Relaxed structures: Sn3SSeTe

One point defect at a time was put into Sn3SSeTe: Sn vacancy (next to 3 S and 3 Se); Se interstitial. The perfect cell has 24 atoms. Its lattice was held, and the atoms relaxed.

Sn3SSeTe (P3m1), relaxed in WC (SIESTA):
{"group": "P3m1", "cell": {"a": 4.267, "c": 10.405}, "sites": [["S", "1c", "2/3", "1/3", 0.1741], ["Se", "1b", "1/3", "2/3", 0.4877], ["Sn", "1a", 0, 0, 0.323], ["Sn", "1b", "1/3", "2/3", 0.0238], ["Sn", "1c", "2/3", "1/3", 0.6523], ["Te", "1a", 0, 0, 0.8391]]}

A neutral Sn vacancy (next to 3 S and 3 Se) in Sn3SSeTe (P3m1), 24-atom cell, relaxed in r2SCAN (VASP):
{"group": "P3m1", "cell": {"a": 8.548, "c": 10.8}, "sites": [["S", "1b", "1/3", "2/3", 0.1755], ["S", "3d", 0.3805, 0.1903, 0.1742], ["Se", "1c", "2/3", "1/3", 0.4938], ["Se", "3d", 0.1659, 0.3319, 0.506], ["Sn", "1b", "1/3", "2/3", 0.6407], ["Sn", "1c", "2/3", "1/3", 0.0246], ["Sn", "3d", 0.1701, 0.3403, 0.0127], ["Sn", "3d", 0.3236, 0.1618, 0.6416], ["Sn", "3d", 0.5066, 0.0132, 0.3126], ["Te", "1a", 0, 0, 0.8416], ["Te", "3d", 0.0012, 0.5006, 0.8532]]}

A neutral Sn vacancy (next to 3 S and 3 Se) in Sn3SSeTe (P3m1), 24-atom cell, relaxed in PBEsol (VASP):
{"group": "P3m1", "cell": {"a": 8.473, "c": 10.334}, "sites": [["S", "1b", "1/3", "2/3", 0.1752], ["S", "3d", 0.3673, 0.1836, 0.173], ["Se", "1c", "2/3", "1/3", 0.4917], ["Se", "3d", 0.1661, 0.3322, 0.4938], ["Sn", "1b", "1/3", "2/3", 0.6403], ["Sn", "1c", "2/3", "1/3", 0.0219], ["Sn", "3d", 0.1693, 0.3386, 0.0231], ["Sn", "3d", 0.3253, 0.1626, 0.6479], ["Sn", "3d", 0.504, 0.008, 0.3219], ["Te", "1a", 0, 0, 0.8416], ["Te", "3d", 0.0054, 0.5027, 0.8424]]}

A neutral Sn vacancy (next to 3 S and 3 Se) in Sn3SSeTe (P3m1), 24-atom cell, relaxed in WC (SIESTA):
{"group": "P3m1", "cell": {"a": 8.534, "c": 10.405}, "sites": [["S", "1b", "1/3", "2/3", 0.1757], ["S", "3d", 0.3645, 0.1822, 0.1702], ["Se", "1c", "2/3", "1/3", 0.4916], ["Se", "3d", 0.1668, 0.3337, 0.4924], ["Sn", "1b", "1/3", "2/3", 0.6395], ["Sn", "1c", "2/3", "1/3", 0.0197], ["Sn", "3d", 0.1677, 0.3354, 0.0254], ["Sn", "3d", 0.3274, 0.1637, 0.65], ["Sn", "3d", 0.5026, 0.0053, 0.3227], ["Te", "1a", 0, 0, 0.8421], ["Te", "3d", 0.0052, 0.5026, 0.8422]]}

A neutral Se interstitial in Sn3SSeTe (P3m1), 24-atom cell, relaxed in r2SCAN (VASP):
{"group": "P3m1", "cell": {"a": 8.548, "c": 10.8}, "sites": [["S", "1a", 0, 0, 0.1601], ["S", "3d", 0.0078, 0.5039, 0.1662], ["Se", "1b", "1/3", "2/3", 0.3947], ["Se", "1b", "1/3", "2/3", 0.6082], ["Se", "3d", 0.3356, 0.1678, 0.4835], ["Sn", "1a", 0, 0, 0.6765], ["Sn", "1b", "1/3", "2/3", 0.0416], ["Sn", "1c", "2/3", "1/3", 0.3432], ["Sn", "3d", 0.151, 0.3019, 0.3257], ["Sn", "3d", 0.3364, 0.1682, 0.0409], ["Sn", "3d", 0.5133, 0.0267, 0.6866], ["Te", "1c", "2/3", "1/3", 0.8767], ["Te", "3d", 0.1634, 0.3269, 0.8444]]}

A neutral Se interstitial in Sn3SSeTe (P3m1), 24-atom cell, relaxed in PBEsol (VASP):
{"group": "P3m1", "cell": {"a": 8.473, "c": 10.334}, "sites": [["S", "1a", 0, 0, 0.1615], ["S", "3d", 0.5015, 0.003, 0.1791], ["Se", "1b", "1/3", "2/3", 0.4005], ["Se", "1b", "1/3", "2/3", 0.6264], ["Se", "3d", 0.3308, 0.1654, 0.4921], ["Sn", "1a", 0, 0, 0.661], ["Sn", "1b", "1/3", "2/3", 0.0336], ["Sn", "1c", "2/3", "1/3", 0.3275], ["Sn", "3d", 0.1544, 0.3089, 0.3189], ["Sn", "3d", 0.3301, 0.1651, 0.0366], ["Sn", "3d", 0.518, 0.036, 0.6747], ["Te", "1c", "2/3", "1/3", 0.8764], ["Te", "3d", 0.1648, 0.3297, 0.8507]]}

A neutral Se interstitial in Sn3SSeTe (P3m1), 24-atom cell, relaxed in WC (SIESTA):
{"group": "P3m1", "cell": {"a": 8.534, "c": 10.405}, "sites": [["S", "1c", "2/3", "1/3", 0.161], ["S", "3d", 0.1672, 0.3345, 0.1788], ["Se", "1a", 0, 0, 0.3982], ["Se", "1a", 0, 0, 0.6259], ["Se", "3d", 0.5005, 0.0009, 0.4926], ["Sn", "1a", 0, 0, 0.0333], ["Sn", "1b", "1/3", "2/3", 0.3274], ["Sn", "1c", "2/3", "1/3", 0.6631], ["Sn", "3d", 0.1847, 0.3693, 0.6746], ["Sn", "3d", 0.3584, 0.1792, 0.3197], ["Sn", "3d", 0.5014, 0.0028, 0.0361], ["Te", "1b", "1/3", "2/3", 0.8764], ["Te", "3d", 0.3379, 0.1689, 0.8509]]}
